Relaxed structures: Sb2O2S

In Sb2O2S, a fraction x of the S atoms was replaced by Se. Every composition used one cell of 10 atoms with 2 of these sites, and the atoms and the lattice relaxed.

Sb2O2S (P21/m), relaxed in rVV10 (our DFT code):
{"group": "P2_1/m", "cell": {"a": 5.615, "b": 3.562, "c": 10.865, "beta": 102.29}, "sites": [["O", "2e", 0.1028, 0.75, 0.9288], ["O", "2e", 0.2658, 0.75, 0.1953], ["S", "2e", 0.2557, 0.25, 0.4424], ["Sb", "2e", 0.015, 0.75, 0.3123], ["Sb", "2e", 0.257, 0.25, 0.0679]]}

Sb2O2S (P21/m), relaxed in LDA (VASP):
{"group": "P2_1/m", "cell": {"a": 5.602, "b": 3.444, "c": 10.268, "beta": 101.81}, "sites": [["O", "2e", 0.0914, 0.75, 0.9227], ["O", "2e", 0.2706, 0.75, 0.1918], ["S", "2e", 0.2597, 0.25, 0.4481], ["Sb", "2e", 0.0167, 0.75, 0.3122], ["Sb", "2e", 0.2597, 0.25, 0.0604]]}

Sb2O2S (P21/m), relaxed in SCAN+rVV10 (VASP):
{"group": "P2_1/m", "cell": {"a": 5.692, "b": 3.462, "c": 10.924, "beta": 100.67}, "sites": [["O", "2e", 0.1028, 0.75, 0.9341], ["O", "2e", 0.2415, 0.75, 0.1878], ["S", "2e", 0.2507, 0.25, 0.4347], ["Sb", "2e", 0.015, 0.75, 0.3109], ["Sb", "2e", 0.2468, 0.25, 0.0625]]}

Sb2O2S (P21/m), relaxed in r2SCAN+D4 (our DFT code):
{"group": "P2_1/m", "cell": {"a": 5.703, "b": 3.469, "c": 11.075, "beta": 98.8}, "sites": [["O", "2e", 0.1057, 0.75, 0.9351], ["O", "2e", 0.2343, 0.75, 0.1844], ["S", "2e", 0.2505, 0.25, 0.4293], ["Sb", "2e", 0.0174, 0.75, 0.312], ["Sb", "2e", 0.2421, 0.25, 0.0598]]}

Sb4O4SeS (Pm), unstable to distortion according to a learned potential, relaxed in rVV10 (our DFT code):
{"group": "Pm", "cell": {"a": 5.601, "b": 3.601, "c": 11.04, "beta": 98.29}, "sites": [["O", "1a", 0.7556, 0, 0.8202], ["O", "1a", 0.9073, 0, 0.0768], ["O", "1b", 0.1203, 0.5, 0.9329], ["O", "1b", 0.2686, 0.5, 0.1881], ["S", "1a", 0.2349, 0, 0.429], ["Sb", "1a", 0.2638, 0, 0.0627], ["Sb", "1a", 0.9759, 0, 0.6828], ["Sb", "1b", 0.0084, 0.5, 0.3042], ["Sb", "1b", 0.7631, 0.5, 0.9427], ["Se", "1b", 0.7023, 0.5, 0.5606]]}

Sb4O4SeS (Pm), unstable to distortion according to a learned potential, relaxed in LDA (VASP):
{"group": "Pm", "cell": {"a": 5.626, "b": 3.479, "c": 10.378, "beta": 99.17}, "sites": [["O", "1a", 0.7446, 0, 0.8208], ["O", "1a", 0.9186, 0, 0.0824], ["O", "1b", 0.1035, 0.5, 0.9263], ["O", "1b", 0.2742, 0.5, 0.1867], ["S", "1a", 0.2426, 0, 0.4384], ["Sb", "1a", 0.2649, 0, 0.0566], ["Sb", "1a", 0.9758, 0, 0.6845], ["Sb", "1b", 0.0132, 0.5, 0.3047], ["Sb", "1b", 0.7562, 0.5, 0.9483], ["Se", "1b", 0.7063, 0.5, 0.5513]]}

Sb4O4SeS (Pm), unstable to distortion according to a learned potential, relaxed in SCAN+rVV10 (VASP):
{"group": "Pm", "cell": {"a": 5.665, "b": 3.499, "c": 11.103, "beta": 95.11}, "sites": [["O", "1a", 0.7771, 0, 0.8285], ["O", "1a", 0.9049, 0, 0.0713], ["O", "1b", 0.1186, 0.5, 0.9353], ["O", "1b", 0.2437, 0.5, 0.1776], ["S", "1a", 0.2387, 0, 0.4194], ["Sb", "1a", 0.2524, 0, 0.0537], ["Sb", "1a", 0.9737, 0, 0.6848], ["Sb", "1b", 0.0127, 0.5, 0.3057], ["Sb", "1b", 0.7711, 0.5, 0.9507], ["Se", "1b", 0.7071, 0.5, 0.5729]]}

Sb4O4SeS (Pm), unstable to distortion according to a learned potential, relaxed in r2SCAN+D4 (our DFT code):
{"group": "Pm", "cell": {"a": 5.69, "b": 3.507, "c": 11.243, "beta": 94.3}, "sites": [["O", "1a", 0.7829, 0, 0.829], ["O", "1a", 0.9021, 0, 0.0693], ["O", "1b", 0.1205, 0.5, 0.9366], ["O", "1b", 0.2368, 0.5, 0.1765], ["S", "1a", 0.2391, 0, 0.4164], ["Sb", "1a", 0.2481, 0, 0.0535], ["Sb", "1a", 0.9718, 0, 0.6846], ["Sb", "1b", 0.0147, 0.5, 0.3071], ["Sb", "1b", 0.7747, 0.5, 0.9508], ["Se", "1b", 0.7092, 0.5, 0.5762]]}

Sb4O4SeS (Pm), unstable to distortion according to a learned potential, relaxed in HSE06+D3(BJ) (our DFT code):
{"group": "Pm", "cell": {"a": 5.457, "b": 3.486, "c": 10.741, "beta": 98.12}, "sites": [["O", "1a", 0.7602, 0, 0.8207], ["O", "1a", 0.9072, 0, 0.0748], ["O", "1b", 0.1174, 0.5, 0.9333], ["O", "1b", 0.2606, 0.5, 0.1866], ["S", "1a", 0.2335, 0, 0.4282], ["Sb", "1a", 0.2643, 0, 0.0611], ["Sb", "1a", 0.984, 0, 0.6849], ["Sb", "1b", 0.0026, 0.5, 0.3042], ["Sb", "1b", 0.7599, 0.5, 0.9442], ["Se", "1b", 0.7102, 0.5, 0.562]]}

Sb2O2Se (P21/m), unstable to distortion according to a learned potential, relaxed in rVV10 (our DFT code):
{"group": "P2_1/m", "cell": {"a": 5.61, "b": 3.637, "c": 11.254, "beta": 93.75}, "sites": [["O", "2e", 0.1109, 0.75, 0.9275], ["O", "2e", 0.2467, 0.75, 0.172], ["Sb", "2e", 0.0193, 0.75, 0.3095], ["Sb", "2e", 0.2434, 0.25, 0.0508], ["Se", "2e", 0.2798, 0.25, 0.4244]]}

Sb2O2Se (P21/m), unstable to distortion according to a learned potential, relaxed in r2SCAN+D4 (our DFT code):
{"group": "P2_1/m", "cell": {"a": 5.685, "b": 3.544, "c": 11.441, "beta": 90.25}, "sites": [["O", "2e", 0.1137, 0.75, 0.9332], ["O", "2e", 0.2189, 0.75, 0.1649], ["Sb", "2e", 0.0254, 0.75, 0.3108], ["Sb", "2e", 0.2321, 0.25, 0.0445], ["Se", "2e", 0.2812, 0.25, 0.4113]]}

Sb2O2Se (P21/m), unstable to distortion according to a learned potential, relaxed in HSE06+D3(BJ) (our DFT code):
{"group": "P2_1/m", "cell": {"a": 5.425, "b": 3.521, "c": 10.984, "beta": 92.83}, "sites": [["O", "2e", 0.1123, 0.75, 0.9286], ["O", "2e", 0.239, 0.75, 0.1705], ["Sb", "2e", 0.0114, 0.75, 0.3097], ["Sb", "2e", 0.2455, 0.25, 0.0488], ["Se", "2e", 0.2768, 0.25, 0.4213]]}
